Monoclinic LiCrP2O7 from first principles

The starting structure is Materials Project mp-19103.

Method
VASP relaxed the atoms and the lattice in PBE+U, with PBE PAW potentials (Li_sv, O, P, Cr_pv), a 520 eV cutoff, Gaussian smearing of 0.05 eV, U = 3.7 eV on Cr d and 5×3×4 k-points along the computed cell's own vectors. r2SCAN was run once at that geometry, with no U, from the same starting spins. Its potential for Cr has the 3p shell in the core. The spins are collinear and spin–orbit coupling is left out, so no moment has an orbital part. An atom's moment is the part within a sphere round it, so the atoms' moments needn't add up to the cell's. In a test, such moments on V to Ni lay typically 0.2 to 0.4 μB from measured ordered moments. In a test, a search of spin orders like the one below ended with antiparallel spins for three in four known antiferromagnets, and with parallel ones for seven in eight ferromagnets.

Computing times, on virtual CPUs of a shared server
Method | k-points | Work | Runs | Total CPU time
PBE+U (VASP) | 5×3×4 | 1 cell of 22 atoms, relaxed | 3 | 46 min
r2SCAN (VASP) | 5×3×4 | 1 cell of 22 atoms, fixed geometry | 1 | 46 min
A total includes any relaxation, mostly from another method's geometry, and further runs for band edges, spin states, other properties or references, whose cells and meshes can differ.

The PBE+U formation energy is against the pure elements, each relaxed by the same method but with no U on Cr. It includes the fitted corrections of Wang et al. (2021) that the Materials Project uses: −0.687 eV for each O and −1.999 eV for each Cr. In a test on known compounds, such values lay typically 0.05 eV per atom from measured enthalpies, and over 0.18 in one case of ten. It doesn't show whether the crystal is stable against other compounds.

Structure
The crystal is monoclinic, P21 (No. 4), with a = 4.867 Å, b = 8.178 Å, c = 7.000 Å, β = 108.4°. These and the sites are of the conventional cell, and the computed one has 22 atoms.

Element | Site | Position | Spin moment in PBE+U (μB) | Spin moment in r2SCAN (μB)
Li | 2a | 0.1768, 0.3890, 0.1690 | 0.00 | 0.00
O | 2a | 0.5939, 0.0982, 0.2559 | 0.00 | 0.00
O | 2a | 0.3991, 0.5694, 0.1047 | −0.01 | 0.00
O | 2a | 0.4034, 0.3133, 0.5839 | 0.00 | 0.01
O | 2a | 0.1363, 0.5526, 0.3816 | −0.01 | 0.00
O | 2a | 0.0513, 0.9237, 0.3564 | −0.01 | 0.00
O | 2a | 0.2471, 0.9030, 0.0116 | −0.01 | 0.00
O | 2a | 0.1847, 0.2117, 0.9828 | −0.01 | 0.00
P | 2a | 0.3998, 0.0692, 0.0249 | 0.00 | 0.01
P | 2a | 0.2159, 0.4637, 0.5847 | 0.00 | 0.01
Cr | 2a | 0.2138, 0.7484, 0.2282 | 2.92 | 2.87

Results
Net spin moment of the 22-atom cell: PBE+U gives 6.00 μB, r2SCAN gives 6.00 μB
Formation energy: PBE+U gives −2.685 eV/atom
Volume: PBE+U gives 12.01 Å³ per atom

In PBE+U the state given has parallel spins, and a gap at the computed k-points. Its spins started with sizes of 4 μB on Cr. The crystal was first relaxed from a start with parallel spins, and one other pattern of signs was then tried at that geometry. The first state is the one given. The other had antiparallel spins that cancel, and lay 1 meV per atom of Cr above it. So small a difference leaves the true order open. The relaxation kept the symmetry of the atoms and their starting spins. Any distortions of under 0.02 Å were then averaged out.